Crystal record: KNa3C4N4 (Pm)

KNa3C4N4 was built from LiCN (Pnma) by replacing Li by K, then replacing 75% of the K by Na in an ordered pattern.

Our DFT code relaxed the cell in r2SCAN, with our DFT code's soft PAW datasets, plane waves to 500 eV, Gaussian smearing of 0.02 eV. That geometry also served for G0W0@HSE06 (VASP).

Computing times, on virtual CPUs of a shared AMD EPYC server
Method | k-points | One run
r2SCAN (our DFT code) | 2×5×3 | 48 s on 1 CPU
r2SCAN+D4 (our DFT code) | 2×5×3 | 22 s on 1 CPU
MGGAC (VASP) | 2×5×3 | not given
HSE06 (Quantum ESPRESSO) | 1×3×2 | not given
G0W0@HSE06 (VASP) | 1×2×1 | not given
evGW0@r2SCAN (VASP) | 1×3×2 | not given
G0W0+BSE (VASP) | 2×4×2 | not given
One run is the wall time to compute the 12-atom cell from scratch, at fixed geometry with those k-points, plus any analysis of its bands, orbitals and charges, which differs between methods. The time of a method with +BSE in its name includes its semilocal bands and screening, but not the run whose gap it borrows.

The G0W0@HSE06 k-mesh misses a band edge, which was reached by a step of 0.11 eV along the r2SCAN bands. The formation energy's elemental references include diamond-cubic C.

Method | Band gap (eV) | Formation energy (eV/atom) | Volume per atom (Å³) | Harmonic-mean electron mass (m_e)
r2SCAN | 6.27 | −0.288 | 29.10 | 1.812
G0W0@HSE06 | 10.04 | n/a | n/a | n/a

In r2SCAN the gap is nearly direct; the valence edge is mainly C p, C s and N p; the conduction edge is mainly C p and N p. The self-consistent evGW0@r2SCAN in the program VASP gives a band gap of 10.30 eV. PBEsol in our DFT code disagrees on the formation energy, giving −0.111 eV/atom. Local-orbital LDA in the program SIESTA disagrees on the formation energy, giving −0.135 eV/atom. Excitons were added by the Bethe-Salpeter equation (G0W0+BSE, in VASP), on PBEsol bands moved rigidly to the gap of G0W0@HSE06. In tests, such excitons' binding energies lay up to 35% above those of published calculations. The ions are held still. In a polar crystal their screening weakens the real binding, at times severalfold if it is well under 1 eV. The equation's k-mesh and limited bands can put its refractive index 5% off, or 10% near the absorption edge. Too narrow a borrowed gap puts the excitons too low by as much, and an index too high. In G0W0+BSE, the lowest direct exciton's binding energy is 4.28 eV, the lowest bright exciton's energy is 5.79 eV and the mean refractive index at 589 nm is 1.33. The binding energy counts from the smallest direct gap, and that exciton is bright.

At 0 K, r2SCAN finds a vibration that is very soft or unstable. Its r2SCAN energy of mixing from KCN and NaCN in the Pnma structure is +4 meV/atom.

The crystal is monoclinic (Pm). Its primitive cell in fractional coordinates:
a, b, c = 10.042, 4.395, 7.942 Å; α, β, γ = 90°, 85.1°, 90°
Na 0.1468 0.25 0.0698
Na 0.3534 0.75 0.5297
Na 0.6223 0.25 0.4483
K 0.8605 0.75 0.9319
C 0.307 0.25 0.2935
C 0.6723 0.75 0.6759
C 0.2022 0.75 0.7937
C 0.8114 0.25 0.2259
N 0.3895 0.25 0.3888
N 0.5866 0.75 0.5851
N 0.141 0.75 0.9258
N 0.9071 0.25 0.1315